Relaxed structures: LaPdZnGe2

In LaPdZnGe2, every Pd atom was replaced by Ni, Cu or Rh. Each began in the structure of LaPdZnGe2, and the atoms and the lattice relaxed within its symmetry.

LaPdZnGe2 (I-4m2), relaxed in AM05 (VASP):
{"group": "I-4m2", "cell": {"a": 4.216, "c": 10.59}, "sites": [["Ge", "4e", 0, 0, 0.3815], ["La", "2a", 0, 0, 0], ["Pd", "2c", 0, 0.5, 0.25], ["Zn", "2d", 0, 0.5, 0.75]]}

LaNiZnGe2 (I-4m2), relaxed in AM05 (VASP):
{"group": "I-4m2", "cell": {"a": 4.145, "c": 10.32}, "sites": [["Ge", "4e", 0, 0, 0.3759], ["La", "2a", 0, 0, 0], ["Ni", "2c", 0, 0.5, 0.25], ["Zn", "2d", 0, 0.5, 0.75]]}

LaCuZnGe2 (I-4m2), relaxed in AM05 (VASP):
{"group": "I-4m2", "cell": {"a": 4.21, "c": 10.345}, "sites": [["Cu", "2c", 0, 0.5, 0.25], ["Ge", "4e", 0, 0, 0.3786], ["La", "2a", 0, 0, 0], ["Zn", "2d", 0, 0.5, 0.75]]}

LaRhZnGe2 (I-4m2), relaxed in AM05 (VASP):
{"group": "I-4m2", "cell": {"a": 4.159, "c": 10.673}, "sites": [["Ge", "4e", 0, 0, 0.38], ["La", "2a", 0, 0, 0], ["Rh", "2c", 0, 0.5, 0.25], ["Zn", "2d", 0, 0.5, 0.75]]}

LaNiZnGe2 (I-4m2), held on the lattice of LaPdZnGe2, relaxed in r2SCAN (our DFT code):
{"group": "I-4m2", "cell": {"a": 4.266, "c": 10.628}, "sites": [["Ge", "4e", 0, 0, 0.3742], ["La", "2a", 0, 0, 0], ["Ni", "2c", 0, 0.5, 0.25], ["Zn", "2d", 0, 0.5, 0.75]]}

LaNiZnGe2 (I-4m2), held on the lattice of LaPdZnGe2, relaxed in PBEsol (our DFT code):
{"group": "I-4m2", "cell": {"a": 4.218, "c": 10.569}, "sites": [["Ge", "4e", 0, 0, 0.375], ["La", "2a", 0, 0, 0], ["Ni", "2c", 0, 0.5, 0.25], ["Zn", "2d", 0, 0.5, 0.75]]}

LaNiZnGe2 (I-4m2), held on the lattice of LaPdZnGe2, relaxed in AM05 (VASP):
{"group": "I-4m2", "cell": {"a": 4.216, "c": 10.59}, "sites": [["Ge", "4e", 0, 0, 0.3752], ["La", "2a", 0, 0, 0], ["Ni", "2c", 0, 0.5, 0.25], ["Zn", "2d", 0, 0.5, 0.75]]}
